Crystal record: NbSnS2Se2 (Pmm2)

NbSnS2Se2 was modelled from NbWS2Se2 (Pmm2; itself made from WS2 by substitution) by replacing W by Sn.

Method
PBE+D3(BJ): plane-wave DFT (GPAW), gave the structure

Computing times, on virtual CPUs of a shared server
Method | k-points | One run
PBE+D3(BJ) (GPAW) | 10×3×6 | 3.8 min on 8 CPUs
r2SCAN (VASP) | 10×3×6 | not given
One run is the wall time to compute the 12-atom cell from scratch, at fixed geometry with those k-points, plus any analysis of its bands, orbitals and charges, which differs between methods.

The cell's proportions changed by 35% as it relaxed. A machine-learned potential finds that this structure, once disturbed, distorts and gains at least 29 meV per atom. The density of states is a broadened average over interpolated bands, and can be 20% or more from the value at the Fermi level itself. The formation energy's elemental references include the S8 molecule.

Properties
Method | Formation energy (eV/atom) | Volume per atom (Å³) | Density of states within 0.4 eV of E_F (states/eV per atom)
PBE+D3(BJ) | −0.553 | 21.94 | 0.33

It has no band gap in PBE+D3(BJ), and the states at the Fermi level are mainly Nb d and Se p.

Structure
The crystal is orthorhombic, Pmm2 (No. 25), with a = 3.519 Å, b = 10.936 Å, c = 6.841 Å. Its sites are S 2g (0, 0.1377, 0.939), 2h (1/2, 0.1387, 0.345); Se 2h (1/2, 0.3470, 0.646), 2g (0, 0.3539, 0.069); Nb 1b (0, 1/2, 0.781), 1a (0, 0, 0.214); Sn 1c (1/2, 0, 0.680), 1d (1/2, 1/2, 0.327).